Relaxed structures: Ge4S2SeTe

Films of Ge4S2SeTe with (11-20) faces were cut to different thicknesses. Each has the bulk's composition, and bare surfaces. Indices refer to the conventional cell of the ordered crystal (R3m). The in-plane lattice was held at the bulk's, and all atoms relaxed.

Ge4S2SeTe (R3m), relaxed in HSE06:
{"group": "R3m", "cell": {"a": 3.916, "c": 41.716}, "sites": [["Ge", "3a", 0, 0, 0.2413], ["Ge", "3a", 0, 0, 0.4966], ["Ge", "3a", 0, 0, 0.7509], ["Ge", "3a", 0, 0, 0.9913], ["S", "3a", 0, 0, 0.1346], ["S", "3a", 0, 0, 0.8795], ["Se", "3a", 0, 0, 0.626], ["Te", "3a", 0, 0, 0.3798]]}

Ge4S2SeTe (R3m), relaxed in PBEsol:
{"group": "R3m", "cell": {"a": 3.91, "c": 39.179}, "sites": [["Ge", "3a", 0, 0, 0.0072], ["Ge", "3a", 0, 0, 0.2458], ["Ge", "3a", 0, 0, 0.5017], ["Ge", "3a", 0, 0, 0.7577], ["S", "3a", 0, 0, 0.123], ["S", "3a", 0, 0, 0.8671], ["Se", "3a", 0, 0, 0.3764], ["Te", "3a", 0, 0, 0.621]]}

The (11-20) surface of Ge4S2SeTe (R3m), 3.9 Å film, relaxed in HSE06:
16
Lattice="14.0938 0.1414 0 -1.1546 6.6821 0 0 0 14.9546" pbc="T T F"
Te 0.96 5.976 6.416
Ge 3.244 1.806 6.535
Ge 5.751 6.592 6.532
Ge 9.525 4.787 6.624
Se 12.226 1.005 6.719
Ge 13.397 3.264 6.747
S 8.43 2.731 7.059
S 4.693 4.545 7.078
S 5.27 1.204 7.876
S 7.853 6.072 7.895
Se 11.649 4.346 8.236
Ge 12.82 6.605 8.207
Ge 10.102 1.446 8.33
Ge 6.328 3.251 8.423
Ge 2.667 5.147 8.419
Te 1.537 2.635 8.538

The (11-20) surface of Ge4S2SeTe (R3m), 3.9 Å film, relaxed in PBEsol:
16
Lattice="13.2536 -0.0002 0 -1.1528 6.6715 0 0 0 14.9546" pbc="T T F"
Te 0.77 5.916 6.309
Se 11.419 0.843 6.569
Ge 3.06 1.792 6.622
Ge 5.415 6.562 6.551
Ge 8.985 4.735 6.653
Ge 12.58 3.19 6.818
S 7.876 2.569 6.961
S 4.348 4.414 6.96
S 4.925 1.078 7.995
S 7.299 5.905 7.994
Ge 12.003 6.526 8.136
Ge 9.561 1.399 8.302
Ge 2.483 5.127 8.333
Ge 5.992 3.227 8.404
Se 10.843 4.179 8.385
Te 1.347 2.581 8.646

The (11-20) surface of Ge4S2SeTe (R3m), 3.9 Å film, relaxed in r2SCAN:
16
Lattice="14.3139 0.1801 0 -1.1542 6.68 0 0 0 14.9546" pbc="T T F"
Te 1.025 5.98 6.409
Ge 3.281 1.814 6.522
Ge 5.83 6.605 6.535
Ge 9.667 4.794 6.627
Se 12.442 1.047 6.746
Ge 13.618 3.281 6.755
S 8.576 2.765 7.089
S 4.778 4.585 7.111
S 5.355 1.245 7.844
S 7.999 6.105 7.865
Se 11.865 4.387 8.209
Ge 13.041 6.621 8.2
Ge 10.244 1.454 8.327
Ge 6.408 3.265 8.419
Ge 2.704 5.154 8.432
Te 1.602 2.64 8.546

The (11-20) surface of Ge4S2SeTe (R3m), 5.9 Å film, relaxed in HSE06:
24
Lattice="14.0938 0.1414 0 -1.1546 6.6821 0 0 0 16.9092" pbc="T T F"
Te 1.026 5.974 6.362
Se 12.403 1.027 6.565
Ge 13.192 3.196 6.578
Ge 9.442 4.784 6.648
Ge 3.329 1.552 6.661
S 8.65 2.753 6.66
S 4.908 4.468 6.675
Ge 5.797 6.482 6.709
Ge 14.021 0.249 8.455
S 5.027 0.971 8.455
Ge 10.089 1.909 8.455
Te 1.252 2.655 8.455
Ge 6.317 3.596 8.455
Se 11.378 4.362 8.455
Ge 2.699 5.235 8.455
S 7.557 5.987 8.455
Ge 3.329 1.552 10.248
S 8.65 2.753 10.249
S 4.908 4.468 10.234
Ge 5.797 6.482 10.2
Se 12.403 1.027 10.344
Ge 13.192 3.196 10.331
Ge 9.442 4.784 10.262
Te 1.026 5.974 10.547

The (11-20) surface of Ge4S2SeTe (R3m), 5.9 Å film, relaxed in PBEsol:
24
Lattice="13.2536 -0.0002 0 -1.1528 6.6715 0 0 0 16.9092" pbc="T T F"
Te 0.814 5.955 6.386
Se 11.469 0.927 6.603
Ge 3.17 1.527 6.645
Ge 12.347 3.102 6.57
Ge 8.794 4.724 6.642
S 7.897 2.7 6.703
S 4.45 4.437 6.702
Ge 5.422 6.429 6.704
Ge 0.01 0.042 8.455
S 4.946 0.876 8.455
Ge 9.565 1.691 8.455
Te 1.247 2.624 8.455
Ge 6.09 3.392 8.455
Se 10.753 4.204 8.455
Ge 2.675 5.146 8.455
S 7.25 5.815 8.455
S 7.897 2.7 10.207
S 4.45 4.437 10.207
Ge 5.422 6.429 10.206
Se 11.469 0.927 10.306
Ge 3.17 1.527 10.264
Ge 12.347 3.102 10.339
Ge 8.794 4.724 10.268
Te 0.814 5.955 10.523

The (11-20) surface of Ge4S2SeTe (R3m), 5.9 Å film, relaxed in r2SCAN:
24
Lattice="14.3139 0.1801 0 -1.1542 6.68 0 0 0 16.9092" pbc="T T F"
Te 1.081 6.021 6.355
Se 12.626 1.069 6.545
S 8.9 2.748 6.643
Ge 13.397 3.245 6.552
Ge 9.686 4.765 6.617
Ge 3.32 1.647 6.654
S 5.1 4.481 6.675
Ge 5.969 6.491 6.692
Ge 14.133 0.209 8.455
S 4.955 1.163 8.455
Ge 10.203 1.772 8.455
Te 1.193 2.68 8.455
Ge 6.323 3.428 8.455
Se 11.586 4.432 8.455
Ge 2.594 5.155 8.455
S 7.665 6.157 8.455
S 5.1 4.481 10.235
Ge 5.969 6.491 10.218
Ge 3.32 1.647 10.255
S 8.9 2.748 10.267
Ge 9.686 4.765 10.292
Se 12.626 1.069 10.364
Ge 13.397 3.245 10.357
Te 1.081 6.021 10.554

The (11-20) surface of Ge4S2SeTe (R3m), 7.8 Å film, relaxed in HSE06:
32
Lattice="14.0938 0.1414 0 -1.1546 6.6821 0 0 0 18.8638" pbc="T T F"
Te 0.911 6.013 6.274
Ge 3.34 1.77 6.401
Ge 5.84 6.513 6.426
Se 12.15 1.05 6.515
Ge 9.513 4.779 6.515
Ge 13.267 3.291 6.553
S 8.443 2.721 6.83
S 4.905 4.439 6.805
S 5.227 1.137 7.817
S 7.908 6.044 7.831
Ge 12.768 6.696 8.079
Ge 10.12 1.515 8.167
Se 11.677 4.35 8.198
Ge 2.578 5.178 8.243
Te 1.439 2.668 8.304
Ge 6.366 3.248 8.257
Ge 3.155 1.837 10.621
Te 0.862 6.009 10.56
Ge 5.789 6.589 10.607
Se 12.255 1.009 10.666
Ge 9.542 4.856 10.697
Ge 13.345 3.355 10.785
S 8.485 2.703 11.033
S 4.649 4.478 11.046
S 7.866 6.062 12.034
S 5.483 1.098 12.059
Ge 10.09 1.438 12.349
Se 11.573 4.391 12.349
Ge 12.69 6.633 12.311
Ge 6.417 3.172 12.437
Ge 2.763 5.111 12.463
Te 1.488 2.672 12.59

The (11-20) surface of Ge4S2SeTe (R3m), 7.8 Å film, relaxed in PBEsol:
32
Lattice="13.2536 -0.0002 0 -1.1528 6.6715 0 0 0 18.8638" pbc="T T F"
Te 0.787 5.911 6.219
Se 11.341 0.897 6.466
Ge 3.209 1.66 6.599
Ge 12.44 3.19 6.631
S 4.466 4.331 6.739
Ge 8.886 4.784 6.69
Ge 5.448 6.521 6.663
S 7.838 2.616 6.776
Ge 11.994 6.583 8.042
S 4.94 0.981 8.193
Ge 9.531 1.546 8.224
Ge 2.572 5.067 8.16
S 7.3 5.908 8.209
Ge 6.042 3.268 8.317
Te 1.275 2.587 8.399
Se 10.837 4.194 8.366
Se 11.414 0.858 10.498
Te 0.698 5.923 10.465
Ge 5.465 6.604 10.547
Ge 8.955 4.881 10.64
Ge 3.148 1.731 10.704
S 7.876 2.572 10.654
S 4.364 4.317 10.671
Ge 12.57 3.247 10.822
S 5.043 0.995 12.125
S 7.262 5.952 12.088
Ge 9.462 1.448 12.174
Ge 6.025 3.185 12.201
Ge 11.864 6.525 12.233
Ge 2.633 4.996 12.265
Se 10.765 4.232 12.398
Te 1.363 2.575 12.645

The (11-20) surface of Ge4S2SeTe (R3m), 7.8 Å film, relaxed in r2SCAN:
32
Lattice="14.3139 0.1801 0 -1.1542 6.68 0 0 0 18.8638" pbc="T T F"
Te 0.95 6.041 6.284
Ge 3.397 1.793 6.406
Ge 5.961 6.518 6.446
Se 12.349 1.091 6.538
Ge 13.47 3.315 6.55
Ge 9.668 4.777 6.527
S 5.053 4.462 6.832
S 8.602 2.743 6.881
S 5.295 1.165 7.815
S 8.069 6.068 7.815
Ge 12.971 6.729 8.085
Ge 10.27 1.518 8.185
Se 11.904 4.387 8.193
Te 1.47 2.685 8.305
Ge 6.447 3.245 8.287
Ge 2.56 5.203 8.283
Ge 3.138 1.863 10.58
Te 0.893 6.025 10.559
Ge 5.87 6.585 10.577
Se 12.481 1.047 10.671
Ge 9.693 4.859 10.678
Ge 13.548 3.389 10.779
S 8.646 2.728 11.049
S 4.718 4.506 11.049
S 5.631 1.122 12.032
S 8.025 6.084 11.983
Ge 10.245 1.437 12.337
Se 11.772 4.431 12.325
Ge 12.893 6.655 12.314
Ge 6.538 3.178 12.418
Ge 2.82 5.133 12.458
Te 1.527 2.701 12.58

The (11-20) surface of Ge4S2SeTe (R3m), 9.8 Å film, relaxed in HSE06:
40
Lattice="14.0938 0.1414 0 -1.1546 6.6821 0 0 0 20.8184" pbc="T T F"
Te 1.022 5.98 6.248
Se 12.308 1.033 6.458
Ge 13.207 3.228 6.502
Ge 3.365 1.626 6.582
Ge 9.409 4.794 6.696
S 8.598 2.718 6.769
S 4.931 4.441 6.783
Ge 5.797 6.533 6.782
Ge 12.741 6.81 8.197
S 4.992 1.1 8.349
Te 1.261 2.632 8.292
Se 11.427 4.369 8.317
Ge 2.591 5.145 8.283
Ge 10.065 1.738 8.387
S 7.576 6.09 8.428
Ge 6.264 3.426 8.462
Se 12.506 0.988 10.409
Ge 3.449 1.601 10.409
S 8.838 2.689 10.409
Ge 13.473 3.18 10.409
S 4.984 4.445 10.409
Ge 9.788 4.764 10.409
Te 0.937 6.03 10.409
Ge 6.048 6.503 10.409
Ge 10.065 1.738 12.432
Ge 6.264 3.426 12.356
S 7.576 6.09 12.39
S 4.992 1.1 12.469
Te 1.261 2.632 12.527
Se 11.427 4.369 12.502
Ge 2.591 5.145 12.535
Ge 12.741 6.81 12.621
S 8.598 2.718 14.049
S 4.931 4.441 14.035
Ge 5.797 6.533 14.037
Ge 9.409 4.794 14.122
Ge 3.365 1.626 14.236
Ge 13.207 3.228 14.317
Se 12.308 1.033 14.36
Te 1.022 5.98 14.571

The (11-20) surface of Ge4S2SeTe (R3m), 9.8 Å film, relaxed in PBEsol:
40
Lattice="13.2536 -0.0002 0 -1.1528 6.6715 0 0 0 20.8184" pbc="T T F"
Te 0.818 5.922 6.284
Ge 12.356 3.129 6.54
Se 11.374 0.922 6.552
Ge 3.258 1.55 6.577
Ge 8.753 4.77 6.729
Ge 5.469 6.457 6.746
S 7.846 2.657 6.813
S 4.497 4.354 6.752
Ge 12.059 6.651 8.213
S 4.961 0.897 8.325
Te 1.289 2.592 8.329
Ge 2.657 5.113 8.306
Ge 9.541 1.642 8.418
Ge 6.054 3.334 8.445
Se 10.777 4.2 8.368
S 7.234 5.859 8.463
Se 11.517 0.894 10.409
Ge 3.062 1.586 10.409
S 7.985 2.693 10.409
Ge 12.452 3.125 10.409
S 4.376 4.476 10.409
Ge 8.887 4.797 10.409
Te 0.714 5.925 10.409
Ge 5.391 6.512 10.409
Ge 9.541 1.642 12.4
Ge 6.054 3.334 12.374
S 7.234 5.859 12.355
S 4.961 0.897 12.493
Te 1.289 2.592 12.489
Se 10.777 4.2 12.45
Ge 2.657 5.113 12.512
Ge 12.059 6.651 12.605
S 7.846 2.657 14.006
S 4.497 4.354 14.066
Ge 8.753 4.77 14.089
Ge 5.469 6.457 14.072
Ge 3.258 1.55 14.241
Se 11.374 0.922 14.266
Ge 12.356 3.129 14.278
Te 0.818 5.922 14.534

The (11-20) surface of Ge4S2SeTe (R3m), 9.8 Å film, relaxed in r2SCAN:
40
Lattice="14.3139 0.1801 0 -1.1542 6.68 0 0 0 20.8184" pbc="T T F"
Te 1.112 6.001 6.245
Se 12.527 1.071 6.462
Ge 13.397 3.27 6.484
Ge 3.392 1.664 6.598
Ge 9.592 4.809 6.686
S 8.792 2.74 6.77
S 5.082 4.469 6.8
Ge 5.916 6.55 6.791
Ge 12.915 6.806 8.206
Te 1.228 2.643 8.276
Se 11.598 4.419 8.314
Ge 2.595 5.099 8.295
S 5.012 1.168 8.38
Ge 10.2 1.71 8.394
S 7.693 6.156 8.439
Ge 6.347 3.389 8.48
Se 12.747 1.015 10.409
Ge 3.51 1.65 10.409
S 9.032 2.709 10.409
Ge 13.716 3.214 10.409
S 5.132 4.461 10.409
Ge 9.978 4.786 10.409
Te 1.006 6.056 10.409
Ge 6.176 6.537 10.409
Ge 6.347 3.389 12.339
S 5.012 1.168 12.438
Ge 10.2 1.71 12.424
S 7.693 6.156 12.379
Te 1.228 2.643 12.542
Se 11.598 4.419 12.505
Ge 2.595 5.099 12.523
Ge 12.915 6.806 12.612
S 8.792 2.74 14.049
S 5.082 4.469 14.019
Ge 5.916 6.55 14.027
Ge 9.592 4.809 14.132
Ge 3.392 1.664 14.22
Ge 13.397 3.27 14.334
Se 12.527 1.071 14.356
Te 1.112 6.001 14.573
